Relaxed structures: BaCoO3

In BaCoO3, every Co atom was replaced by Ti, Mn or Fe. Each began in the structure of BaCoO3, and the atoms and the lattice relaxed within its symmetry.

BaTiO3 (P63/mmc), unstable to distortion according to a learned potential, relaxed in PBEsol (VASP):
{"group": "P6_3/mmc", "cell": {"a": 5.755, "c": 5.036}, "sites": [["Ba", "2c", "1/3", "2/3", 0.25], ["O", "6h", 0.1512, 0.3023, 0.75], ["Ti", "2a", 0, 0, 0]]}

BaMnO3 (P63/mmc), spin-polarized, not the ground state, unstable to distortion according to a learned potential, relaxed in PBEsol (VASP):
{"group": "P6_3/mmc", "cell": {"a": 5.671, "c": 4.851}, "sites": [["Ba", "2c", "1/3", "2/3", 0.25], ["Mn", "2a", 0, 0, 0], ["O", "6h", 0.149, 0.2981, 0.75]]}

BaFeO3 (P63/mmc), spin-polarized, relaxed in PBEsol (VASP):
{"group": "P6_3/mmc", "cell": {"a": 5.64, "c": 4.751}, "sites": [["Ba", "2c", "1/3", "2/3", 0.25], ["Fe", "2a", 0, 0, 0], ["O", "6h", 0.149, 0.298, 0.75]]}

BaTiO3 (P63/mmc), held on the lattice of BaCoO3, relaxed in PBEsol (VASP):
{"group": "P6_3/mmc", "cell": {"a": 5.626, "c": 4.703}, "sites": [["Ba", "2c", "1/3", "2/3", 0.25], ["O", "6h", 0.1572, 0.3144, 0.75], ["Ti", "2a", 0, 0, 0]]}
